Relaxed structures: Ba2ZrPtO6

In Ba2ZrPtO6, every Zr atom was replaced by Ti or Hf. Each began in the structure of Ba2ZrPtO6, and the atoms and the lattice relaxed within its symmetry.

Ba2ZrPtO6 (Fm-3m), relaxed in LDA (ABINIT):
{"group": "Fm-3m", "cell": {"a": 8.09}, "sites": [["Ba", "8c", 0.25, 0.25, 0.25], ["O", "24e", 0, 0, 0.2458], ["Pt", "4a", 0, 0, 0], ["Zr", "4b", 0, 0, 0.5]]}

Ba2ZrPtO6 (Fm-3m), relaxed in rSCAN (VASP):
{"group": "Fm-3m", "cell": {"a": 8.208}, "sites": [["Ba", "8c", 0.25, 0.25, 0.25], ["O", "24e", 0, 0, 0.2467], ["Pt", "4a", 0, 0, 0], ["Zr", "4b", 0, 0, 0.5]]}

Ba2ZrPtO6 (Fm-3m), relaxed in r2SCAN-L (VASP):
{"group": "Fm-3m", "cell": {"a": 8.237}, "sites": [["Ba", "8c", 0.25, 0.25, 0.25], ["O", "24e", 0, 0, 0.2472], ["Pt", "4a", 0, 0, 0], ["Zr", "4b", 0, 0, 0.5]]}

Ba2TiPtO6 (Fm-3m), relaxed in LDA (ABINIT):
{"group": "Fm-3m", "cell": {"a": 7.896}, "sites": [["Ba", "8c", 0.25, 0.25, 0.25], ["O", "24e", 0, 0, 0.2531], ["Pt", "4a", 0, 0, 0], ["Ti", "4b", 0, 0, 0.5]]}

Ba2TiPtO6 (Fm-3m), relaxed in r2SCAN-L (VASP):
{"group": "Fm-3m", "cell": {"a": 8.046}, "sites": [["Ba", "8c", 0.25, 0.25, 0.25], ["O", "24e", 0, 0, 0.2543], ["Pt", "4a", 0, 0, 0], ["Ti", "4b", 0, 0, 0.5]]}

Ba2HfPtO6 (Fm-3m), relaxed in LDA (ABINIT):
{"group": "Fm-3m", "cell": {"a": 8.05}, "sites": [["Ba", "8c", 0.25, 0.25, 0.25], ["Hf", "4b", 0, 0, 0.5], ["O", "24e", 0, 0, 0.2475], ["Pt", "4a", 0, 0, 0]]}

Ba2HfPtO6 (Fm-3m), relaxed in rSCAN (VASP):
{"group": "Fm-3m", "cell": {"a": 8.171}, "sites": [["Ba", "8c", 0.25, 0.25, 0.25], ["Hf", "4b", 0, 0, 0.5], ["O", "24e", 0, 0, 0.2482], ["Pt", "4a", 0, 0, 0]]}

Ba2HfPtO6 (Fm-3m), relaxed in r2SCAN-L (VASP):
{"group": "Fm-3m", "cell": {"a": 8.202}, "sites": [["Ba", "8c", 0.25, 0.25, 0.25], ["Hf", "4b", 0, 0, 0.5], ["O", "24e", 0, 0, 0.2486], ["Pt", "4a", 0, 0, 0]]}

Ba2TiPtO6 (Fm-3m), held on the lattice of Ba2ZrPtO6, relaxed in LDA (ABINIT):
{"group": "Fm-3m", "cell": {"a": 8.09}, "sites": [["Ba", "8c", 0.25, 0.25, 0.25], ["O", "24e", 0, 0, 0.2529], ["Pt", "4a", 0, 0, 0], ["Ti", "4b", 0, 0, 0.5]]}

Ba2TiPtO6 (Fm-3m), held on the lattice of Ba2ZrPtO6, relaxed in r2SCAN-L (VASP):
{"group": "Fm-3m", "cell": {"a": 8.237}, "sites": [["Ba", "8c", 0.25, 0.25, 0.25], ["O", "24e", 0, 0, 0.2545], ["Pt", "4a", 0, 0, 0], ["Ti", "4b", 0, 0, 0.5]]}
